Relaxed structures: RbRuF6

Films of RbRuF6 with (11-20) faces were cut to different thicknesses. Each has the bulk's composition, and bare surfaces. The in-plane lattice was held at the bulk's, and all atoms relaxed.

RbRuF6 (R-3m), spin-polarized, relaxed in HSE06:
{"group": "R-3m", "cell": {"a": 7.849, "c": 7.813}, "sites": [["F", "18h", 0.1103, 0.2206, 0.6397], ["Rb", "3a", 0, 0, 0], ["Ru", "3b", 0, 0, 0.5]]}

RbRuF6 (R-3m), spin-polarized, relaxed in PBEsol:
{"group": "R-3m", "cell": {"a": 7.778, "c": 7.628}, "sites": [["F", "18h", 0.1092, 0.5546, 0.311], ["Rb", "3a", 0, 0, 0], ["Ru", "3b", 0, 0, 0.5]]}

RbRuF6 (R-3m), spin-polarized, relaxed in r2SCAN:
{"group": "R-3m", "cell": {"a": 7.711, "c": 7.565}, "sites": [["F", "18h", 0.1074, 0.5537, 0.3123], ["Rb", "3a", 0, 0, 0], ["Ru", "3b", 0, 0, 0.5]]}

The (11-20) surface of RbRuF6 (R-3m), 3.9 Å film, spin-polarized, relaxed in HSE06:
8
Lattice="5.2285 0.0358 0 -1.3744 6.7708 0 0 0 15.6146" pbc="T T F"
F 3.569 0.942 6.516
F 0.285 5.865 6.516
Ru 2.614 0.018 7.807
F 1.375 1.408 7.807
Rb -0.687 3.385 7.807
F 2.479 5.399 7.807
F 3.569 0.942 9.099
F 0.285 5.865 9.099

The (11-20) surface of RbRuF6 (R-3m), 3.9 Å film, spin-polarized, relaxed in PBEsol:
8
Lattice="5.1605 0 0 -1.4019 6.6379 0 0 0 15.6146" pbc="T T F"
F 3.623 0.838 6.506
F 0.136 5.8 6.506
Ru 2.58 0 7.807
F 1.469 1.514 7.807
Rb -0.701 3.319 7.807
F 2.289 5.124 7.807
F 3.623 0.838 9.108
F 0.136 5.8 9.108

The (11-20) surface of RbRuF6 (R-3m), 3.9 Å film, spin-polarized, relaxed in r2SCAN:
8
Lattice="5.1165 0.0011 0 -1.3886 6.5827 0 0 0 15.6146" pbc="T T F"
F 3.674 0.738 6.509
F 0.054 5.845 6.509
Ru 2.558 0.001 7.807
F 1.593 1.615 7.807
Rb -0.694 3.291 7.807
F 2.135 4.969 7.807
F 3.674 0.738 9.106
F 0.054 5.845 9.106

The (11-20) surface of RbRuF6 (R-3m), 7.8 Å film, spin-polarized, relaxed in HSE06:
16
Lattice="5.2285 0.0358 0 -1.3744 6.7708 0 0 0 19.5035" pbc="T T F"
F 3.729 0.742 6.412
F 0.125 6.064 6.412
Ru 2.614 0.018 7.679
F 1.665 1.617 7.693
F 2.189 5.19 7.693
Rb -0.687 3.385 8.027
F 3.736 0.716 9.004
F 0.118 6.091 9.004
F 0.805 2.706 10.499
F 3.049 4.101 10.499
Rb 0 0 11.476
F 2.876 1.804 11.811
Ru 1.927 3.403 11.825
F 0.978 5.002 11.811
F 0.812 2.679 13.091
F 3.042 4.128 13.091

The (11-20) surface of RbRuF6 (R-3m), 7.8 Å film, spin-polarized, relaxed in PBEsol:
16
Lattice="5.1605 0 0 -1.4019 6.6379 0 0 0 19.5035" pbc="T T F"
F 3.724 0.699 6.431
F 0.034 5.939 6.431
Ru 2.58 0 7.709
F 1.673 1.639 7.72
F 2.086 4.999 7.72
Rb -0.701 3.319 8.021
F 3.729 0.672 9.042
F 0.03 5.966 9.042
F 0.731 2.647 10.462
F 3.028 3.991 10.462
Rb 0 0 11.483
F 2.787 1.68 11.784
Ru 1.879 3.319 11.795
F 0.972 4.958 11.784
F 0.735 2.62 13.073
F 3.023 4.018 13.073

The (11-20) surface of RbRuF6 (R-3m), 7.8 Å film, spin-polarized, relaxed in r2SCAN:
16
Lattice="5.1165 0.0011 0 -1.3886 6.5827 0 0 0 19.5035" pbc="T T F"
F 3.721 0.668 6.472
F 0.007 5.916 6.472
Ru 2.558 0.001 7.75
F 1.697 1.665 7.757
F 2.031 4.919 7.757
Rb -0.694 3.291 7.97
F 3.723 0.644 9.079
F 0.005 5.94 9.079
F 0.699 2.649 10.424
F 3.029 3.935 10.424
Rb 0 0 11.534
F 2.726 1.628 11.747
F 1.002 4.956 11.747
Ru 1.864 3.292 11.753
F 0.701 2.624 13.032
F 3.027 3.959 13.032

The (11-20) surface of RbRuF6 (R-3m), 11.7 Å film, spin-polarized, relaxed in HSE06:
24
Lattice="5.2285 0.0358 0 -1.3744 6.7708 0 0 0 23.3925" pbc="T T F"
F 3.741 0.724 6.435
F 0.113 6.083 6.435
Ru 2.614 0.018 7.709
F 1.696 1.637 7.712
F 2.158 5.17 7.712
Rb -0.687 3.385 7.888
F 3.75 0.696 9.026
F 0.104 6.111 9.026
F 0.746 2.802 10.399
F 3.109 4.004 10.399
Rb 0 0 11.696
F 2.722 1.731 11.696
Ru 1.927 3.403 11.696
F 1.132 5.076 11.696
F 0.746 2.802 12.994
F 3.109 4.004 12.994
F 3.75 0.696 14.367
F 0.104 6.111 14.367
Rb -0.687 3.385 15.504
Ru 2.614 0.018 15.683
F 1.696 1.637 15.681
F 2.158 5.17 15.681
F 3.741 0.724 16.957
F 0.113 6.083 16.957

The (11-20) surface of RbRuF6 (R-3m), 11.7 Å film, spin-polarized, relaxed in PBEsol:
24
Lattice="5.1605 0 0 -1.4019 6.6379 0 0 0 23.3925" pbc="T T F"
F 3.725 0.696 6.46
F 0.033 5.942 6.46
Ru 2.58 0 7.744
F 1.681 1.645 7.746
F 2.078 4.993 7.746
Rb -0.701 3.319 7.912
F 3.732 0.667 9.07
F 0.026 5.97 9.07
F 0.688 2.714 10.39
F 3.071 3.924 10.39
Rb 0 0 11.696
F 2.676 1.631 11.696
Ru 1.879 3.319 11.696
F 1.083 5.007 11.696
F 0.688 2.714 13.002
F 3.071 3.924 13.002
F 3.732 0.667 14.323
F 0.026 5.97 14.323
Rb -0.701 3.319 15.48
Ru 2.58 0 15.648
F 1.681 1.645 15.647
F 2.078 4.993 15.647
F 3.725 0.696 16.932
F 0.033 5.942 16.932

The (11-20) surface of RbRuF6 (R-3m), 11.7 Å film, spin-polarized, relaxed in r2SCAN:
24
Lattice="5.1165 0.0011 0 -1.3886 6.5827 0 0 0 23.3925" pbc="T T F"
F 3.725 0.659 6.521
F 0.003 5.925 6.521
Ru 2.558 0.001 7.805
F 1.711 1.673 7.805
F 2.017 4.911 7.805
Rb -0.694 3.291 7.915
F 3.73 0.635 9.127
F -0.002 5.948 9.127
F 0.667 2.699 10.391
F 3.061 3.885 10.391
Rb 0 0 11.696
F 2.642 1.596 11.696
Ru 1.864 3.292 11.696
F 1.086 4.988 11.696
F 0.667 2.699 13.002
F 3.061 3.885 13.002
F 3.73 0.635 14.265
F -0.002 5.948 14.265
Rb -0.694 3.291 15.478
Ru 2.558 0.001 15.587
F 1.711 1.673 15.588
F 2.017 4.911 15.588
F 3.725 0.659 16.872
F 0.003 5.925 16.872
